Trigonal Al8P7Sb from first principles

This crystal was modelled from Al8P7As (R3m; itself made from AlP by substitution) by replacing As by Sb.

VASP relaxed the cell in PBE, with PBE PAW potentials (Al, P, Sb), a 520 eV cutoff, Gaussian smearing of 0.1 eV. A copy was also relaxed with the machine-learned potential MACE-MPA-0.

Computing times, on virtual CPUs of a shared server
Method | k-points | One run
PBE (VASP) | 10×10×10 | 3.6 min on 16 CPUs
r2SCAN (VASP) | 10×10×10 | 27 min on 16 CPUs
MACE-MPA-0 | n/a | under 1 s on 1 CPU
One run is the wall time to compute the 16-atom cell from scratch, at fixed geometry with those k-points, plus any analysis of its bands, orbitals and charges, which differs between methods.

The density of states is a broadened average over interpolated bands, and can be 20% or more from the value at the Fermi level itself. The formation energy's elemental references include orthorhombic P.

The crystal is trigonal, R3m (No. 160, hexagonal axes), with a = 3.949 Å, c = 77.724 Å. Its sites are Al 3a (0, 0, 0.9960), 3a (0, 0, 0.6222), 3a (0, 0, 0.2483), 3a (0, 0, 0.8744), 3a (0, 0, 0.5005), 3a (0, 0, 0.1266), 3a (0, 0, 0.7527), 3a (0, 0, 0.3788); P 3a (0, 0, 0.9654), 3a (0, 0, 0.5916), 3a (0, 0, 0.2176), 3a (0, 0, 0.8437), 3a (0, 0, 0.4698), 3a (0, 0, 0.0959), 3a (0, 0, 0.7219); Sb 3a (0, 0, 0.3444).

At 0 K, MACE-MPA-0 finds no imaginary vibration in a supercell of 64 atoms.

Property | PBE | MACE-MPA-0
Formation energy (eV/atom) | −0.535 | −0.547
Volume per atom (Å³) | 21.87 | 21.59
Bulk modulus (GPa) | n/a | 89
Density of states within 0.4 eV of E_F (states/eV per atom) | 0.04 | n/a

It has no band gap in PBE, and the states at the Fermi level are mainly Sb p and Al p.